Relaxed structures: RbNaH2O2

In strained RbNaH2O2, one O atom in 12 (5-fold site) was replaced by N, F or P. All runs used one cell of 36 atoms, in which the atoms and the lattice normal to the strained plane relaxed.

N substituting for O (5-fold site) in RbNaH2O2 (Pm), under +1% of biaxial strain in the (001) plane (on the ordered crystal's own axes), 1 in 12, spin-polarized, relaxed in PBE:
36
Lattice="0 8.3416 0 6.2137 -4.1708 -5.8199 -6.8045 -4.1708 -5.8409" pbc="T T T"
H -1.63 -2.085 -9.583
H -1.76 -6.256 -9.535
H 2.921 -4.319 -7.956
H -1.414 -4.091 -7.991
H -1.414 -0.08 -7.991
H 2.921 0.148 -7.956
Rb -3.424 -2.085 -7.167
Rb 0.963 -2.085 -7.108
Rb -3.406 2.085 -7.122
Rb 0.891 2.085 -7.084
O -1.225 -4.184 -7.046
O 3.116 -4.168 -7.018
O -1.225 0.014 -7.046
O 3.116 -0.003 -7.018
Na -5.13 0.036 -4.902
Na -0.828 -0.017 -4.885
Na 3.576 0.016 -4.878
Na -5.13 4.135 -4.902
Na -0.828 4.187 -4.885
Na 3.576 4.154 -4.878
O -0.102 2.085 -4.269
N -4.223 -2.085 -4.165
O -0.089 -2.085 -4.21
O 4.247 -2.085 -4.247
O -4.455 2.085 -4.25
O 4.312 2.085 -4.187
H 0.767 -2.085 -3.755
H -3.273 -2.085 -3.743
H -3.643 2.085 -3.72
H 0.704 2.085 -3.728
H 1.035 -0.019 -2.156
H 1.035 4.19 -2.156
Rb -0.992 2.085 -1.317
Rb -0.943 6.256 -1.296
O 1.25 0.021 -1.212
O 1.25 4.15 -1.212

P substituting for O (5-fold site) in RbNaH2O2 (Pm), under +1% of biaxial strain in the (001) plane (on the ordered crystal's own axes), 1 in 12, spin-polarized, relaxed in PBE:
36
Lattice="0 8.3416 0 6.2058 -4.1708 -6.075 -6.8124 -4.1708 -6.1155" pbc="T T T"
O -2.149 -2.085 -10.619
H -1.239 -2.085 -10.269
O 1.1 -2.085 -10.308
H -1.447 -6.256 -10.074
H -1.139 -3.944 -8.245
H -1.139 -0.226 -8.245
H 2.907 -4.332 -8.092
H 2.907 0.162 -8.092
Rb -3.394 -2.085 -7.862
Rb -3.271 2.085 -7.756
O -1.274 -4.212 -7.323
O -1.274 0.041 -7.323
O 3.101 -4.159 -7.158
Rb 0.964 -2.085 -7.236
O 3.101 -0.011 -7.158
Rb 0.811 2.085 -7.057
Na -5.333 0.203 -5.376
Na -5.333 3.968 -5.376
Na -1.118 -0.105 -5.096
Na 3.868 0.019 -5.115
Na 3.868 4.152 -5.115
Na -1.118 4.276 -5.096
O 4.594 -2.085 -4.548
O -0.489 2.085 -4.455
P -3.794 -2.085 -4.448
O -0.149 -2.085 -4.38
H 0.742 -2.085 -3.993
H 0.345 2.085 -3.957
H -4.206 2.085 -3.867
H -3.331 -2.085 -3.094
H 1.001 -0.133 -2.342
H 1.001 4.303 -2.342
Rb -1.031 2.085 -1.493
Rb -0.979 6.256 -1.475
O 1.292 0.008 -1.428
O 1.292 4.162 -1.428
